Hexagonal Hf3Rh2PdAl3 from first principles

The starting structure is a calculated one from the Open Quantum Materials Database.

Method
We optimised the atoms and lattice with plane-wave r2SCAN in VASP, keeping the symmetry. For comparison we relaxed it with the machine-learned potential PET-OMat-S.

Computing times, on virtual CPUs of a shared Intel Xeon server
Method | k-points | One run
r2SCAN (VASP) | 5×5×9 | not given
r2SCAN (GPAW) | 5×5×9 | 3.7 min on 4 CPUs
LAK (VASP) | 5×5×9 | not given
mBEEF (VASP) | 5×5×9 | not given
PET-OMat-S | n/a | under 1 s on 1 CPU
One run is the wall time to compute the 9-atom cell from scratch, at fixed geometry with those k-points, plus any analysis of its bands, orbitals and charges, which differs between methods.

The density of states is a broadened average over interpolated bands, and can be 20% or more from the value at the Fermi level itself.

Structure
data_Hf3Rh2PdAl3
_symmetry_space_group_name_H-M 'P-62m'
_symmetry_Int_Tables_number 189
_cell_length_a 7.131
_cell_length_b 7.131
_cell_length_c 3.454
_cell_angle_alpha 90
_cell_angle_beta 90
_cell_angle_gamma 120
loop_
_atom_site_label
_atom_site_fract_x
_atom_site_fract_y
_atom_site_fract_z
Al1 0 0.74 0.5
Rh1 0.3333 0.6667 0.5
Pd1 0 0 0
Hf1 0 0.4085 0

Properties
Property | r2SCAN | PET-OMat-S
Formation energy (eV/atom) | −0.887 | −0.823
Volume per atom (Å³) | 16.90 | 17.19
Bulk modulus (GPa) | n/a | 141
Density of states at E_F (states/eV per atom) | 0.43 | n/a

It has no band gap in r2SCAN, and the states at the Fermi level are mainly Hf d and Rh d. M11-L in the program VASP has no result, as it failed a test of convergence.

Stability
At 0 K, PET-OMat-S finds no imaginary vibration in a supercell of 36 atoms.